Relaxed structures: Pb2SeTe

Films of Pb2SeTe with (110) faces were cut to different thicknesses. Each has the bulk's composition, and bare surfaces. Indices refer to the conventional cell of the ordered crystal (Pmc21). On the cubic axes of the simpler crystal in which Se and Te aren't told apart, (110) is of the type {100}. The in-plane lattice was held at the bulk's, and all atoms relaxed.

Pb2SeTe (Pmc21), relaxed in PBEsol (Quantum ESPRESSO):
{"group": "Pmc2_1", "cell": {"a": 4.433, "b": 4.437, "c": 12.688}, "sites": [["Pb", "2a", 0, 0.0011, 0.3623], ["Pb", "2b", 0.5, 0.4875, 0.1264], ["Se", "2a", 0, 0.0013, 0.13], ["Te", "2b", 0.5, 0.4983, 0.8813]]}

The (110) surface of Pb2SeTe (Pmc21), 6.3 Å film, relaxed in PBEsol (Quantum ESPRESSO):
16
Lattice="12.6857 0 0 0 6.2703 0 0 0 16.2824" pbc="T T F"
Te 1.558 0.004 6.468
Te 7.901 0.004 6.466
Se 4.703 3.139 6.688
Se 11.046 3.139 6.689
Pb 4.755 0.004 6.809
Pb 11.097 0.004 6.809
Pb 1.67 3.139 6.799
Pb 8.013 3.139 6.797
Pb 1.67 0.004 9.486
Pb 8.013 0.004 9.484
Pb 4.754 3.139 9.473
Pb 11.098 3.138 9.474
Se 4.703 0.004 9.593
Se 11.046 0.004 9.594
Te 1.558 3.139 9.816
Te 7.901 3.139 9.815

The (110) surface of Pb2SeTe (Pmc21), 9.5 Å film, relaxed in PBEsol (Quantum ESPRESSO):
24
Lattice="12.6857 0 0 0 6.2703 0 0 0 19.4571" pbc="T T F"
Te 7.88 0.066 6.523
Te 1.538 6.214 6.516
Pb 1.805 3.087 6.634
Pb 8.149 3.193 6.63
Se 4.662 3.061 6.737
Se 11.005 3.22 6.737
Pb 4.774 0.15 6.825
Pb 11.117 6.13 6.826
Se 4.697 0.004 9.728
Pb 7.924 0.034 9.73
Se 11.039 0.006 9.729
Te 1.511 3.11 9.73
Pb 11.053 3.109 9.729
Pb 4.71 3.172 9.728
Te 7.853 3.17 9.727
Pb 1.581 6.246 9.727
Pb 4.775 0.15 12.631
Pb 11.117 6.13 12.632
Se 4.663 3.061 12.72
Se 11.005 3.22 12.72
Pb 1.806 3.088 12.827
Pb 8.148 3.193 12.823
Te 7.88 0.066 12.942
Te 1.538 6.214 12.934

The (110) surface of Pb2SeTe (Pmc21), 12.7 Å film, relaxed in PBEsol (Quantum ESPRESSO):
32
Lattice="12.6857 0 0 0 6.2703 0 0 0 22.6318" pbc="T T F"
Te 1.555 0.003 6.432
Te 7.898 0.008 6.432
Pb 1.753 3.139 6.694
Pb 8.096 3.143 6.694
Se 4.689 3.136 6.767
Se 11.032 3.144 6.767
Pb 4.763 0.015 6.875
Pb 11.106 0 6.875
Pb 1.644 0.004 9.549
Pb 7.987 0.007 9.549
Pb 4.736 3.143 9.632
Pb 11.078 3.139 9.632
Se 4.695 0.006 9.715
Se 11.038 0.005 9.715
Te 1.536 3.139 9.749
Te 7.879 3.142 9.749
Te 1.536 0.006 12.883
Te 7.879 0.008 12.883
Se 4.696 3.143 12.917
Se 11.038 3.142 12.917
Pb 4.736 0.009 13
Pb 11.078 0.004 13
Pb 1.645 3.141 13.082
Pb 7.987 3.143 13.082
Pb 4.763 3.148 15.757
Pb 11.106 3.133 15.757
Pb 1.753 0.005 15.938
Se 4.689 0.004 15.865
Pb 8.096 0.009 15.937
Se 11.032 0.011 15.865
Te 1.555 3.14 16.199
Te 7.898 3.144 16.199

The (110) surface of Pb2SeTe (Pmc21), 15.9 Å film, relaxed in PBEsol (Quantum ESPRESSO):
40
Lattice="12.6857 0 0 0 6.2703 0 0 0 25.8065" pbc="T T F"
Te 7.898 0.034 6.47
Te 1.555 6.249 6.47
Pb 1.803 3.117 6.636
Pb 8.145 3.166 6.636
Se 4.693 3.09 6.826
Se 11.036 3.193 6.827
Pb 4.771 0.096 6.929
Pb 11.114 6.187 6.929
Pb 7.949 0.02 9.629
Pb 1.606 6.264 9.628
Te 1.524 3.128 9.691
Pb 11.067 3.123 9.749
Pb 4.724 3.161 9.749
Te 7.866 3.156 9.691
Se 4.698 0.006 9.806
Se 11.041 0.008 9.806
Te 7.871 0.037 12.903
Pb 4.744 0.095 12.903
Pb 1.747 3.117 12.903
Se 4.662 3.098 12.903
Pb 8.09 3.169 12.903
Se 11.005 3.188 12.903
Te 1.529 6.248 12.903
Pb 11.087 6.19 12.904
Se 4.698 0.007 16
Se 11.041 0.009 16
Te 1.523 3.13 16.115
Pb 11.067 3.124 16.058
Pb 4.724 3.163 16.058
Te 7.866 3.158 16.115
Pb 7.949 0.022 16.178
Pb 1.606 6.266 16.178
Pb 4.771 0.098 18.877
Pb 11.114 6.189 18.877
Se 4.693 3.092 18.98
Se 11.036 3.195 18.98
Pb 1.803 3.119 19.17
Pb 8.145 3.168 19.17
Te 7.898 0.036 19.337
Te 1.555 6.251 19.336
